Magnetic moments of Sm3Fe9Ge9Si (Cm)

The starting structure is that of Zr3V9Ge10 (Cm), with Zr replaced by Sm, V replaced by Fe, and the Ge on one of its sites replaced by Si.

Method
VASP relaxed the atoms and the lattice in PBE, with PBE PAW potentials (Si, Fe_pv, Ge_d, Sm_3), a 520 eV cutoff, Gaussian smearing of 0.1 eV and 5×4×5 k-points along the computed cell's own vectors. The spins are collinear and spin–orbit coupling is left out, so no moment has an orbital part. An atom's moment is the part within a sphere round it, so the atoms' moments needn't add up to the cell's. In a test, such moments on V to Ni lay typically 0.2 to 0.4 μB from measured ordered moments. In a test, a search of spin orders like the one below ended with antiparallel spins for three in four known antiferromagnets, and with parallel ones for seven in eight ferromagnets.

Computing times, on virtual CPUs of a shared Intel Xeon server
Method | k-points | Work | Runs | Total CPU time
PBE (VASP) | 5×4×5 | 1 cell of 22 atoms, relaxed | 6 | 35 h
A total includes any relaxation, mostly from another method's geometry, and further runs for band edges, spin states, other properties or references, whose cells and meshes can differ.

The 4f electrons of Sm are frozen in the core, as in Sm³⁺, so no computed moment includes theirs. By Hund's rules the free ion has 0.71 μB, from spin and orbit together, and a crystal's field can lower that. The PBE formation energy is against the pure elements, each relaxed by the same method, and has no fitted corrections. In a test on known compounds, such values lay typically 0.05 eV per atom from measured enthalpies, and over 0.18 in one case of ten. It doesn't show whether the crystal is stable against other compounds.

Results
Net spin moment of the 22-atom cell, without the 4f electrons of Sm: PBE gives 15.66 μB
Formation energy: PBE gives −0.152 eV/atom
Volume: PBE gives 15.46 Å³ per atom

In PBE the state given has parallel spins, and no gap or one of under 0.1 eV. Its spins started with sizes of 3 μB on Fe. The crystal was first relaxed from a start with parallel spins, and two other patterns of signs were then tried at that geometry. The first state is the one given. The nearest other had antiparallel spins that don't cancel, with a net moment of 2.56 μB for this cell, and lay 61 meV per atom of Fe above it. An order that wasn't tried may lie lower. The relaxation kept the symmetry of the atoms and their starting spins. Any distortions of under 0.02 Å were then averaged out.

Structure
The crystal is monoclinic (Cm). Its 22-atom cell in fractional coordinates:
a, b, c = 5.234, 7.807, 9.554 Å; α, β, γ = 114.04°, 105.9°, 90°
Si 0.2801 0.5563 0.5601
Fe 0.9457 0.6908 0.3835
Fe 0.5531 0.3158 0.6104
Fe 0.0573 0.3158 0.6104
Fe 0.4378 0.6908 0.3835
Fe 0.4355 0.6792 0.871
Fe 0.5592 0.3069 0.1183
Fe 0.9438 0.1927 0.8876
Fe 0.0595 0.8067 0.1191
Fe 0.1477 0.2735 0.2954
Ge 0.0728 0.4705 0.1455
Ge 0.937 0.5003 0.874
Ge 0.5659 0.6341 0.1318
Ge 0.4319 0.359 0.8638
Ge 0.2484 0.011 0.0105
Ge 0.7621 0.011 0.0105
Ge 0.7039 0.4204 0.4077
Ge 0.7967 0.0251 0.5934
Ge 0.2053 0.012 0.4106
Sm 0.8583 0.7338 0.7166
Sm 0.643 0.0234 0.2861
Sm 0.3551 0.971 0.7102

Spin moments in μB, without the 4f electrons of Sm, in the same order of atoms:
PBE: −0.06 2.10 2.07 2.07 2.10 1.88 1.59 1.75 1.26 2.26 −0.07 −0.05 −0.04 −0.04 −0.06 −0.06 −0.06 −0.05 −0.08 −0.08 −0.08 −0.06